Relaxed structures: Al4GaN5

In Al4GaN5, every Al atom was replaced by Y or In. Each began in the structure of Al4GaN5, and the atoms and the lattice relaxed within its symmetry.

Al4GaN5 (Immm), relaxed in AM05 (VASP):
{"group": "Immm", "cell": {"a": 2.884, "b": 4.078, "c": 14.432}, "sites": [["Al", "4i", 0, 0, 0.2013], ["Al", "4i", 0, 0, 0.3988], ["Ga", "2a", 0, 0, 0], ["N", "2d", 0, 0.5, 0], ["N", "4j", 0, 0.5, 0.1999], ["N", "4j", 0, 0.5, 0.396]]}

Al4GaN5 (Immm), relaxed in MS-PBEl (VASP):
{"group": "Immm", "cell": {"a": 2.898, "b": 4.091, "c": 14.498}, "sites": [["Al", "4i", 0, 0, 0.2013], ["Al", "4i", 0, 0, 0.3988], ["Ga", "2a", 0, 0, 0], ["N", "2d", 0, 0.5, 0], ["N", "4j", 0, 0.5, 0.1998], ["N", "4j", 0, 0.5, 0.3956]]}

Al4GaN5 (Immm), relaxed in r2SCAN+D3(BJ)-ATM (our DFT code):
{"group": "Immm", "cell": {"a": 2.875, "b": 4.066, "c": 14.387}, "sites": [["Al", "4i", 0, 0, 0.2012], ["Al", "4i", 0, 0, 0.3987], ["Ga", "2a", 0, 0, 0], ["N", "2d", 0, 0.5, 0], ["N", "4j", 0, 0.5, 0.1999], ["N", "4j", 0, 0.5, 0.3959]]}

Y4GaN5 (Immm), unstable to distortion according to a learned potential, relaxed in r2SCAN (our DFT code):
{"group": "Immm", "cell": {"a": 3.377, "b": 4.858, "c": 16.757}, "sites": [["Ga", "2a", 0, 0, 0], ["N", "2d", 0, 0.5, 0], ["N", "4j", 0, 0.5, 0.2012], ["N", "4j", 0, 0.5, 0.4088], ["Y", "4i", 0, 0, 0.1968], ["Y", "4i", 0, 0, 0.4044]]}

Y4GaN5 (Immm), unstable to distortion according to a learned potential, relaxed in AM05 (VASP):
{"group": "Immm", "cell": {"a": 3.357, "b": 4.822, "c": 16.63}, "sites": [["Ga", "2a", 0, 0, 0], ["N", "2d", 0, 0.5, 0], ["N", "4j", 0, 0.5, 0.201], ["N", "4j", 0, 0.5, 0.4082], ["Y", "4i", 0, 0, 0.1967], ["Y", "4i", 0, 0, 0.4041]]}

In4GaN5 (Immm), unstable to distortion according to a learned potential, relaxed in PBEsol (our DFT code):
{"group": "Immm", "cell": {"a": 3.22, "b": 4.59, "c": 16.181}, "sites": [["Ga", "2a", 0, 0, 0], ["In", "4i", 0, 0, 0.1976], ["In", "4i", 0, 0, 0.4029], ["N", "2d", 0, 0.5, 0], ["N", "4j", 0, 0.5, 0.2007], ["N", "4j", 0, 0.5, 0.4092]]}

In4GaN5 (Immm), unstable to distortion according to a learned potential, relaxed in AM05 (VASP):
{"group": "Immm", "cell": {"a": 3.219, "b": 4.589, "c": 16.175}, "sites": [["Ga", "2a", 0, 0, 0], ["In", "4i", 0, 0, 0.1976], ["In", "4i", 0, 0, 0.4029], ["N", "2d", 0, 0.5, 0], ["N", "4j", 0, 0.5, 0.2007], ["N", "4j", 0, 0.5, 0.4092]]}

In4GaN5 (Immm), unstable to distortion according to a learned potential, relaxed in MS-PBEl (VASP):
{"group": "Immm", "cell": {"a": 3.244, "b": 4.63, "c": 16.27}, "sites": [["Ga", "2a", 0, 0, 0], ["In", "4i", 0, 0, 0.1976], ["In", "4i", 0, 0, 0.4031], ["N", "2d", 0, 0.5, 0], ["N", "4j", 0, 0.5, 0.2006], ["N", "4j", 0, 0.5, 0.4092]]}

In4GaN5 (Immm), unstable to distortion according to a learned potential, relaxed in r2SCAN+D3(BJ)-ATM (our DFT code):
{"group": "Immm", "cell": {"a": 3.216, "b": 4.587, "c": 16.158}, "sites": [["Ga", "2a", 0, 0, 0], ["In", "4i", 0, 0, 0.1976], ["In", "4i", 0, 0, 0.403], ["N", "2d", 0, 0.5, 0], ["N", "4j", 0, 0.5, 0.2006], ["N", "4j", 0, 0.5, 0.4091]]}
